Trigonal Sc3Cu2AgSe6 from first principles

Sc3Cu2AgSe6 was built from ScCuSe2 (P-3m1) by replacing 33.3% of the Cu by Ag in an ordered pattern.

Structure relaxed by r2SCAN in the program VASP. Also run on that structure: the hybrid HSE06 (VASP). Relaxed separately: PBEsol (GPAW).

Computing times, on virtual CPUs of a shared Intel Xeon server
Method | k-points | One run
r2SCAN (VASP) | 4×5×5 | not given
r2SCAN (GPAW) | 4×5×5 | 16 min on 8 CPUs
PBEsol (GPAW) | 4×5×5 | 4.1 min on 2 CPUs
mBJ (VASP) | 4×5×5 | not given
TASK (GPAW) | 4×5×5 | 5.1 min on 6 CPUs
r2SCANh (VASP) | 2×3×3 | not given
HSE06 (VASP) | 2×3×3 | not given
One run is the wall time to compute the 12-atom cell from scratch, at fixed geometry with those k-points, plus any analysis of its bands, orbitals and charges, which differs between methods.

A machine-learned potential finds that this structure, once disturbed, distorts and gains at least 27 meV per atom.

The crystal is trigonal (P-31m). Its primitive cell in extended XYZ format, in Å:
12
Lattice="0 0 -6.2873 5.7758 3.3346 0 0 -6.6693 0" pbc="T T T"
Sc 0 0 -3.144
Sc 1.925 -3.335 -3.144
Sc 3.851 0 -3.144
Ag 0 0 0
Cu 1.925 -3.335 0
Cu 3.851 0 0
Se 0 -4.392 -4.718
Se 1.972 -1.139 -4.718
Se 3.804 2.196 -4.718
Se 1.972 1.139 -1.569
Se 3.804 -2.196 -1.569
Se 0 -2.277 -1.569

At 0 K, PBEsol finds no imaginary vibration at the zone centre, though the machine-learned potential MACE-MPA-0 finds almost no stiffness against one strain.

Property | r2SCAN | HSE06 | PBEsol
Band gap (eV) | 0.56 | 1.20 | 0.08
Formation energy (eV/atom) | −1.233 | n/a | −1.076
Volume per atom (Å³) | 20.18 | n/a | 19.30
Bulk modulus (GPa) | 76 | n/a | 83
Harmonic-mean electron mass (m_e) | 0.471 | n/a | n/a
Harmonic-mean hole mass (m_e) | 0.30 | n/a | n/a

In r2SCAN the gap is indirect; the valence edge is mainly Se p and Cu d; the conduction edge is mainly Sc d.